Relaxed structures: NaTlZn2F6

Hydrostatic pressure was applied to NaTlZn2F6. The atoms and the lattice relaxed at each pressure.

NaTlZn2F6 (Pmm2), at 2.5 GPa, relaxed in PBEsol (VASP):
{"group": "Pmm2", "cell": {"a": 4.018, "b": 8.031, "c": 4.03}, "sites": [["F", "1c", 0.5, 0, 0.5052], ["F", "1d", 0.5, 0.5, 0.5345], ["F", "2g", 0, 0.2649, 0.5133], ["F", "2h", 0.5, 0.2631, 0.0038], ["Na", "1b", 0, 0.5, 0.908], ["Tl", "1a", 0, 0, 0.0016], ["Zn", "2h", 0.5, 0.2538, 0.4983]]}

NaTlZn2F6 (Pmm2), at 5 GPa, relaxed in PBEsol (VASP):
{"group": "Pmm2", "cell": {"a": 3.983, "b": 7.958, "c": 3.992}, "sites": [["F", "1c", 0.5, 0, 0.5042], ["F", "1d", 0.5, 0.5, 0.5295], ["F", "2g", 0, 0.2659, 0.5098], ["F", "2h", 0.5, 0.2648, 0.0023], ["Na", "1b", 0, 0.5, 0.9256], ["Tl", "1a", 0, 0, 0.0011], ["Zn", "2h", 0.5, 0.2538, 0.4978]]}

NaTlZn2F6 (Pmm2), at 7.5 GPa, relaxed in PBEsol (VASP):
{"group": "Pmm2", "cell": {"a": 3.953, "b": 7.895, "c": 3.959}, "sites": [["F", "1c", 0.5, 0, 0.5031], ["F", "1d", 0.5, 0.5, 0.5235], ["F", "2g", 0, 0.267, 0.5063], ["F", "2h", 0.5, 0.2663, 0.0009], ["Na", "1b", 0, 0.5, 0.9436], ["Tl", "1a", 0, 0, 0.0005], ["Zn", "2h", 0.5, 0.2537, 0.4975]]}
